Computed properties of ZrFeC2 (P4/nmm)

ZrFeC2 was built from ScNiC2 (P4/nmm) by replacing Sc by Lu, then replacing Ni by Fe, then replacing Lu by Zr.

Method
We optimised the atoms and lattice with plane-wave PBEsol in VASP, keeping the symmetry. We then ran the hybrid HSE06 (our DFT code) on the result. For comparison we relaxed it with the machine-learned potential PET-OMat-S and r2SCAN (our DFT code).

Computing times, on virtual CPUs of a shared AMD EPYC server
Method | k-points | One run
PBEsol (VASP) | 12×12×6 | not given
OFR2 (VASP) | 12×12×6 | not given
r2SCAN (our DFT code) | 12×12×6 | 42 s on 1 CPU
HSE06 (our DFT code) | 10×10×5 | 59 s on 4 CPUs
HSE03 (our DFT code) | 10×10×5 | 61 s on 4 CPUs
PET-OMat-S | n/a | under 1 s on 1 CPU
PBEsol+DMFT (w2dynamics) | 14×14×6 | not given
One run is the wall time to compute the 8-atom cell from scratch, at fixed geometry with those k-points, plus any analysis of its bands, orbitals and charges, which differs between methods. DMFT's k-points and times are for primitive cells, which can have fewer atoms, and one run covers its bands and all the iterations of its loop.

The properties listed below are for a state with no moment on Fe. The formation energy's elemental references include diamond-cubic C. HSE06 tends to make a metal's bands too wide and its moments too large, so a GGA is often nearer to measurement. The density of states is a broadened average over interpolated bands, and can be 20% or more from the value at the Fermi level itself. A review of the runs doubts the formation energy and density of states from r2SCAN (our DFT code), HSE06 (our DFT code) and HSE03 (our DFT code), as a missing or small moment may come from starting with too little spin, or none.

Structure
The crystal is tetragonal (P4/nmm). Its primitive cell in POSCAR format:
ZrFeC2
1.0
3.3537 0 0
0 3.3537 0
0 0 7.1073
C Zr Fe
4 2 2
Direct
0.5 0 0.6465
0 0.5 0.3535
0.5 0 0.8536
0 0.5 0.1464
0.5 0 0.3364
0 0.5 0.6636
0 0 0
0.5 0.5 0

Properties
Property | PBEsol | HSE06 | PET-OMat-S | r2SCAN
Formation energy (eV/atom) | −0.442 | n/a | −0.376 | −0.316
Volume per atom (Å³) | 9.99 | n/a | 10.20 | 10.14
Bulk modulus (GPa) | n/a | n/a | 238 | 266
Density of states at E_F (states/eV per atom) | 0.37 | 0.20 | n/a | 0.37
Shear modulus (GPa) | n/a | n/a | 111 | 130
Debye temperature from elasticity (K) | n/a | n/a | 612 | 660
Highest phonon at Γ (cm⁻¹) | n/a | n/a | 1019 | 1014

It has no band gap in PBEsol, and the states at the Fermi level are mainly Fe d. It has none in HSE06 or HSE03 either. Dynamical mean-field theory (PBEsol+DMFT in w2dynamics; U = 6.6 eV and J = 0.82 eV on Fe d) describes the paramagnet at 600 K. Such results depend on U and J. The paramagnet is a Fermi liquid. It has a mass enhancement of 1.3 and no large unscreened d moment.

Stability
At 0 K, PBEsol in our DFT code finds no imaginary vibration at the zone centre.